Relaxed structures: SnO2

In SnO2, one Sn atom in 8 was replaced by Na, Ti or Ir. All runs used one cell of 24 atoms, in which the atoms and the lattice relaxed.

Na substituting for Sn in SnO2 (Pbcn), 1 in 8, spin-polarized, relaxed in r2SCAN:
24
Lattice="-4.6824 0 -5.2799 4.7236 0 -5.3176 4.703 -5.9172 -0.0188" pbc="T T T"
Sn 2.388 -3.836 -9.282
Sn 0.107 -0.998 -9.266
O 3.647 -5.291 -8.572
O 3.502 -2.37 -8.347
O 1.23 -0.728 -7.619
O 1.346 -3.674 -7.486
Na 4.729 -4.947 -6.642
Sn 2.359 -2 -6.609
O -1.295 -3.674 -5.76
O 3.375 -3.518 -5.676
O 3.66 -0.657 -5.749
O -1.178 -0.728 -5.628
O 5.955 -2.37 -4.938
O 1.235 -2.255 -4.879
O 1.017 -5.203 -4.803
O 5.811 -5.291 -4.713
Sn 2.367 -3.841 -3.983
Sn -0.055 -0.998 -3.981
O 3.717 -5.203 -3.164
O 3.499 -2.255 -3.088
O 1.359 -3.518 -2.291
O 1.074 -0.657 -2.218
Sn 2.375 -2 -1.358
Sn 4.708 -4.995 -1.344

Na substituting for Sn in SnO2 (Pbcn), 1 in 8, spin-polarized, relaxed in PBEsol:
24
Lattice="-4.6355 0 -5.3246 4.688 0 -5.3729 4.6617 -5.9151 -0.0242" pbc="T T T"
Sn 2.377 -3.92 -9.372
Sn 0.084 -0.958 -9.355
O 3.631 -5.311 -8.636
O 3.485 -2.37 -8.452
O 1.235 -0.708 -7.689
O 1.346 -3.66 -7.555
Na 4.695 -4.935 -6.71
Sn 2.365 -2.011 -6.684
O -1.281 -3.66 -5.817
O 3.638 -0.646 -5.817
O 3.404 -3.484 -5.705
O -1.169 -0.708 -5.683
O 5.904 -2.37 -4.968
O 1.21 -2.275 -4.956
O 1.105 -5.242 -4.907
O 5.758 -5.311 -4.784
Sn 2.351 -3.822 -4.024
Sn -0.018 -0.958 -4.017
O 3.596 -5.242 -3.14
O 3.491 -2.275 -3.091
O 1.297 -3.484 -2.342
O 1.063 -0.646 -2.23
Sn 4.668 -4.977 -1.361
Sn 2.336 -2.011 -1.363

Na substituting for Sn in SnO2 (Pbcn), 1 in 8, spin-polarized, relaxed in HSE06:
24
Lattice="-4.6837 0 -5.2413 4.7481 0 -5.2992 4.7159 -5.9258 -0.0289" pbc="T T T"
Sn 2.414 -3.792 -9.237
Sn 0.133 -1.015 -9.232
O 3.659 -5.287 -8.539
O 3.529 -2.37 -8.288
O 1.228 -0.742 -7.594
O 1.381 -3.688 -7.446
Na 4.756 -4.969 -6.617
Sn 2.355 -1.982 -6.575
O -1.301 -3.688 -5.73
O 3.376 -3.53 -5.66
O 3.683 -0.664 -5.727
O -1.147 -0.742 -5.581
O 5.983 -2.37 -4.945
O 1.011 -5.201 -4.773
O 1.262 -2.258 -4.836
O 5.853 -5.287 -4.694
Sn 2.382 -3.874 -3.967
Sn -0.053 -1.015 -3.943
O 3.753 -5.201 -3.161
O 3.503 -2.258 -3.098
O 1.388 -3.53 -2.275
O 1.081 -0.664 -2.207
Sn 2.409 -1.982 -1.359
Sn 4.724 -5.002 -1.347

Ti substituting for Sn in SnO2 (Pbcn), 1 in 8, relaxed in r2SCAN:
24
Lattice="-4.7199 0 -5.199 4.7041 0 -5.1848 4.712 -5.7192 0.0071" pbc="T T T"
Sn 2.342 -3.831 -9.082
Sn 0 -0.936 -9.038
O 3.428 -2.24 -8.211
O 3.655 -5.077 -8.12
O 1.251 -3.472 -7.382
O 1.059 -0.587 -7.333
Ti 4.702 -4.725 -6.483
Sn 2.352 -1.902 -6.5
O 3.459 -3.539 -5.651
O -1.271 -3.472 -5.598
O -1.079 -0.587 -5.646
O 3.62 -0.618 -5.563
O 1.085 -5.11 -4.78
O 5.749 -5.077 -4.846
O 1.277 -2.257 -4.783
O 5.977 -2.24 -4.755
Sn 2.35 -3.811 -3.89
Sn -0.02 -0.936 -3.942
O 3.615 -5.11 -3
O 3.423 -2.257 -2.998
O 1.08 -0.618 -2.218
O 1.241 -3.539 -2.13
Sn 4.71 -4.786 -1.291
Sn 2.348 -1.902 -1.281

Ti substituting for Sn in SnO2 (Pbcn), 1 in 8, relaxed in PBEsol:
24
Lattice="-4.7285 0 -5.2047 4.713 0 -5.1907 4.7207 -5.725 0.007" pbc="T T T"
Sn 2.347 -3.848 -9.092
Sn 0.005 -0.944 -9.044
O 3.439 -2.255 -8.216
O 3.668 -5.088 -8.117
O 1.246 -3.463 -7.399
O 1.062 -0.573 -7.339
Ti 4.711 -4.721 -6.49
Sn 2.358 -1.896 -6.508
O 3.467 -3.541 -5.66
O -1.081 -0.573 -5.655
O -1.265 -3.463 -5.595
O 3.621 -0.606 -5.559
O 5.754 -5.088 -4.863
O 1.096 -5.129 -4.792
O 1.274 -2.27 -4.794
O 5.983 -2.255 -4.765
Sn -0.024 -0.944 -3.95
Sn 2.355 -3.819 -3.895
O 3.613 -5.129 -2.997
O 3.435 -2.27 -2.995
O 1.089 -0.606 -2.231
O 1.242 -3.541 -2.129
Sn 4.719 -4.785 -1.292
Sn 2.352 -1.896 -1.281

Ti substituting for Sn in SnO2 (Pbcn), 1 in 8, relaxed in HSE06:
24
Lattice="-4.7106 0 -5.1862 4.6939 0 -5.171 4.7022 -5.7085 0.0076" pbc="T T T"
Sn 2.336 -3.821 -9.059
Sn -0.002 -0.932 -9.015
O 3.415 -2.228 -8.192
O 3.65 -5.062 -8.099
O 1.253 -3.471 -7.361
O 1.05 -0.591 -7.312
Ti 4.692 -4.718 -6.466
Sn 2.347 -1.9 -6.483
O -1.273 -3.471 -5.586
O 3.452 -3.54 -5.638
O -1.071 -0.591 -5.635
O 3.617 -0.623 -5.551
O 1.077 -5.095 -4.766
O 5.734 -5.062 -4.832
O 1.279 -2.248 -4.768
O 5.969 -2.228 -4.74
Sn 2.345 -3.803 -3.88
Sn -0.019 -0.932 -3.932
O 3.612 -5.095 -2.994
O 3.41 -2.248 -2.992
O 1.073 -0.623 -2.21
O 1.238 -3.54 -2.122
Sn 4.7 -4.779 -1.287
Sn 2.343 -1.9 -1.278

Ir substituting for Sn in SnO2 (Pbcn), 1 in 8, spin-polarized, relaxed in r2SCAN:
24
Lattice="-4.7042 0 -5.2865 4.6552 0 -5.2422 4.6797 -5.7222 0.0222" pbc="T T T"
Sn 2.297 -3.793 -9.202
Sn -0.054 -0.919 -9.202
O 3.582 -5.081 -8.291
O 3.368 -2.213 -8.318
O 1.223 -3.46 -7.473
O 1.024 -0.593 -7.442
Ir 4.649 -4.864 -6.558
Sn 2.34 -1.939 -6.566
O -1.284 -3.46 -5.688
O 3.434 -3.528 -5.681
O -1.085 -0.593 -5.719
O 3.573 -0.616 -5.65
O 1.07 -5.11 -4.865
O 5.716 -5.081 -4.825
O 1.254 -2.25 -4.846
O 5.931 -2.213 -4.798
Sn -0.007 -0.919 -3.959
Sn 2.321 -3.813 -3.937
O 3.573 -5.11 -3.009
O 3.389 -2.25 -3.028
O 1.209 -3.528 -2.193
O 1.07 -0.616 -2.224
Sn 4.674 -4.78 -1.294
Sn 2.303 -1.939 -1.308

Ir substituting for Sn in SnO2 (Pbcn), 1 in 8, spin-polarized, relaxed in PBEsol:
24
Lattice="-4.7123 0 -5.299 4.6579 0 -5.2498 4.6851 -5.7292 0.0246" pbc="T T T"
Sn 2.295 -3.808 -9.218
Sn -0.056 -0.926 -9.216
O 3.587 -5.092 -8.282
O 3.37 -2.226 -8.33
O 1.213 -3.451 -7.494
O 1.024 -0.574 -7.452
Ir 4.651 -4.868 -6.568
Sn 2.343 -1.936 -6.577
O -1.281 -3.451 -5.692
O 3.446 -3.533 -5.694
O -1.092 -0.574 -5.734
O 3.568 -0.604 -5.647
O 1.077 -5.129 -4.883
O 5.715 -5.092 -4.855
O 1.249 -2.265 -4.861
O 5.932 -2.226 -4.806
Sn -0.012 -0.926 -3.97
Sn 2.322 -3.823 -3.944
O 3.567 -5.129 -3.004
O 3.395 -2.265 -3.026
O 1.199 -3.533 -2.193
O 1.077 -0.604 -2.24
Sn 4.678 -4.78 -1.294
Sn 2.302 -1.936 -1.31

Ir substituting for Sn in SnO2 (Pbcn), 1 in 8, spin-polarized, relaxed in HSE06:
24
Lattice="-4.6973 0 -5.2691 4.6477 0 -5.2243 4.6725 -5.7081 0.0224" pbc="T T T"
Sn 2.293 -3.784 -9.171
Sn -0.055 -0.914 -9.17
O 3.58 -5.063 -8.262
O 3.357 -2.2 -8.293
O 1.224 -3.456 -7.447
O 1.015 -0.594 -7.411
Ir 4.641 -4.854 -6.536
Sn 2.337 -1.937 -6.544
O -1.286 -3.456 -5.669
O 3.424 -3.528 -5.667
O -1.077 -0.594 -5.705
O 3.572 -0.62 -5.633
O 1.063 -5.092 -4.846
O 5.703 -5.063 -4.81
O 1.257 -2.24 -4.828
O 5.926 -2.2 -4.778
Sn 2.318 -3.803 -3.924
Sn -0.007 -0.914 -3.947
O 3.573 -5.092 -3.002
O 3.378 -2.24 -3.02
O 1.211 -3.528 -2.18
O 1.064 -0.62 -2.215
Sn 4.666 -4.77 -1.289
Sn 2.299 -1.937 -1.303
